Relaxed structures: CsCdI2Br

The Br and I atoms of CsCdI2Br were arranged in different patterns on the sites that they share. All patterns used one cell of 10 atoms with 6 of these sites, and the atoms and the lattice relaxed.

CsCdI2Br (Pmm2), relaxed in PBEsol (GPAW):
{"group": "Pmm2", "cell": {"a": 4.196, "b": 5.794, "c": 7.715}, "sites": [["Br", "1a", 0, 0, 0.2536], ["Cd", "1c", 0.5, 0, 0.0115], ["Cs", "1d", 0.5, 0.5, 0.496], ["I", "1a", 0, 0, 0.7345], ["I", "1d", 0.5, 0.5, 0.0044]]}
